Relaxed structures: Ti6Co5Cu

Films of Ti6Co5Cu with (001) faces were cut to different thicknesses. Each has the bulk's composition, and bare surfaces. Indices refer to the conventional cell of the ordered crystal (Immm). On the cubic axes of the simpler crystal in which Co and Cu aren't told apart, (001) is of the type {110}. The in-plane lattice was held at the bulk's, and all atoms relaxed.

The (001) surface of Ti6Co5Cu (Immm), 6.3 Å film, spin-polarized, relaxed in PBEsol:
12
Lattice="5.9022 0 0 0 4.1788 0 0 0 17.2184" pbc="T T F"
Ti 1.505 0 6.453
Ti 4.398 0 6.453
Co 2.951 2.089 6.738
Co 0 2.089 6.778
Cu 0 0 8.609
Co 2.951 0 8.609
Ti 1.499 2.089 8.609
Ti 4.403 2.089 8.609
Co 0 2.089 10.44
Co 2.951 2.089 10.481
Ti 1.505 0 10.766
Ti 4.398 0 10.766

The (001) surface of Ti6Co5Cu (Immm), 6.3 Å film, spin-polarized, relaxed in r2SCAN (doubtful):
12
Lattice="5.9956 0 0 0 4.2484 0 0 0 17.2184" pbc="T T F"
Ti 1.516 0 6.426
Ti 4.48 0 6.426
Co 0 2.124 6.722
Co 2.998 2.124 6.679
Cu 0 0 8.609
Co 2.998 0 8.609
Ti 1.513 2.124 8.609
Ti 4.482 2.124 8.609
Co 0 2.124 10.496
Co 2.998 2.124 10.539
Ti 1.516 0 10.792
Ti 4.48 0 10.792

The (001) surface of Ti6Co5Cu (Immm), 12.5 Å film, spin-polarized, relaxed in PBEsol:
24
Lattice="5.9022 0 0 0 4.1788 0 0 0 23.492" pbc="T T F"
Ti 1.505 0 6.432
Ti 4.397 0 6.432
Co 0 2.089 6.799
Co 2.951 2.089 6.77
Cu 0 0 8.459
Co 2.951 0 8.579
Ti 1.493 2.089 8.618
Ti 4.41 2.089 8.618
Ti 1.471 0 10.705
Ti 4.431 0 10.705
Co 2.951 2.089 10.72
Co 0 2.089 10.8
Co 2.951 0 12.692
Co 0 0 12.772
Ti 1.48 2.089 12.787
Ti 4.422 2.089 12.787
Ti 1.459 0 14.874
Ti 4.444 0 14.874
Co 0 2.089 14.913
Cu 2.951 2.089 15.033
Co 0 0 16.722
Co 2.951 0 16.693
Ti 1.446 2.089 17.06
Ti 4.456 2.089 17.06

The (001) surface of Ti6Co5Cu (Immm), 12.5 Å film, spin-polarized, relaxed in r2SCAN (doubtful):
24
Lattice="5.9956 0 0 0 4.2484 0 0 0 23.492" pbc="T T F"
Ti 1.515 0 6.37
Ti 4.481 0 6.37
Co 0 2.124 6.697
Co 2.998 2.124 6.654
Cu 0 0 8.509
Co 2.998 0 8.536
Ti 1.514 2.124 8.551
Ti 4.482 2.124 8.551
Ti 1.501 0 10.693
Ti 4.495 0 10.693
Co 0 2.124 10.707
Co 2.998 2.124 10.699
Co 0 0 12.793
Co 2.998 0 12.785
Ti 1.497 2.124 12.8
Ti 4.499 2.124 12.8
Ti 1.484 0 14.941
Ti 4.512 0 14.941
Co 0 2.124 14.956
Cu 2.998 2.124 14.983
Co 0 0 16.838
Co 2.998 0 16.795
Ti 1.483 2.124 17.122
Ti 4.513 2.124 17.122

The (001) surface of Ti6Co5Cu (Immm), 18.8 Å film, spin-polarized, relaxed in PBEsol:
36
Lattice="5.9022 0 0 0 4.1788 0 0 0 29.7657" pbc="T T F"
Ti 1.504 0 6.431
Ti 4.398 0 6.431
Co 0 2.089 6.799
Co 2.951 2.089 6.77
Cu 0 0 8.471
Co 2.951 0 8.583
Ti 1.494 2.089 8.616
Ti 4.408 2.089 8.616
Ti 1.473 0 10.709
Ti 4.429 0 10.709
Co 2.951 2.089 10.732
Co 0 2.089 10.779
Co 0 0 12.786
Co 2.951 0 12.766
Ti 1.468 2.089 12.778
Ti 4.434 2.089 12.778
Ti 1.452 0 14.883
Ti 4.45 0 14.883
Co 0 2.089 14.883
Cu 2.951 2.089 14.883
Co 0 0 16.979
Co 2.951 0 17
Ti 1.468 2.089 16.987
Ti 4.434 2.089 16.987
Co 0 2.089 18.987
Co 2.951 2.089 19.034
Ti 1.473 0 19.057
Ti 4.429 0 19.057
Ti 1.494 2.089 21.15
Ti 4.408 2.089 21.15
Co 2.951 0 21.183
Cu 0 0 21.295
Co 0 2.089 22.967
Co 2.951 2.089 22.996
Ti 1.504 0 23.335
Ti 4.398 0 23.335

The (001) surface of Ti6Co5Cu (Immm), 18.8 Å film, spin-polarized, relaxed in r2SCAN (doubtful):
36
Lattice="5.9956 0 0 0 4.2484 0 0 0 29.7657" pbc="T T F"
Ti 1.516 0 6.324
Ti 4.48 0 6.324
Co 0 2.124 6.648
Co 2.998 2.124 6.604
Cu 0 0 8.465
Co 2.998 0 8.485
Ti 1.514 2.124 8.503
Ti 4.482 2.124 8.503
Ti 1.502 0 10.647
Ti 4.494 0 10.647
Co 0 2.124 10.653
Co 2.998 2.124 10.651
Ti 1.493 2.124 12.746
Ti 4.503 2.124 12.746
Co 0 0 12.76
Co 2.998 0 12.765
Ti 1.482 0 14.883
Ti 4.514 0 14.883
Co 0 2.124 14.883
Cu 2.998 2.124 14.883
Co 0 0 17.006
Co 2.998 0 17
Ti 1.493 2.124 17.02
Ti 4.503 2.124 17.02
Ti 1.502 0 19.118
Ti 4.494 0 19.118
Co 0 2.124 19.112
Co 2.998 2.124 19.115
Cu 0 0 21.3
Co 2.998 0 21.281
Ti 1.514 2.124 21.262
Ti 4.482 2.124 21.262
Co 0 2.124 23.118
Co 2.998 2.124 23.162
Ti 1.516 0 23.442
Ti 4.48 0 23.442
